Relaxed structures: Sn3SiGe4

In Sn3SiGe4, one Sn atom in 12 was replaced by Al or Sb. All runs used one cell of 32 atoms, in which the atoms and the lattice relaxed.

Al substituting for Sn in Sn3SiGe4 (P-43m), 1 in 12, relaxed in LDA (VASP):
{"group": "I-42m", "cell": {"a": 11.786, "c": 11.772}, "sites": [["Al", "2b", 0, 0, 0.5], ["Ge", "8i", 0.1255, 0.1255, 0.6107], ["Ge", "8i", 0.1316, 0.1316, 0.1197], ["Ge", "16j", 0.1317, 0.3682, 0.8807], ["Si", "8i", 0.2489, 0.2489, 0.5016], ["Sn", "2a", 0, 0, 0], ["Sn", "4c", 0, 0.5, 0], ["Sn", "16j", 0.0021, 0.2479, 0.7478]]}

Sb substituting for Sn in Sn3SiGe4 (P-43m), 1 in 12, relaxed in LDA (VASP):
{"group": "I-42m", "cell": {"a": 11.875, "c": 11.841}, "sites": [["Ge", "8i", 0.1318, 0.1318, 0.1176], ["Ge", "8i", 0.1333, 0.1333, 0.6207], ["Ge", "16j", 0.1309, 0.3683, 0.881], ["Sb", "2b", 0, 0, 0.5], ["Si", "8i", 0.2496, 0.2496, 0.998], ["Sn", "2a", 0, 0, 0], ["Sn", "4c", 0, 0.5, 0], ["Sn", "16j", 0.0019, 0.2503, 0.2495]]}
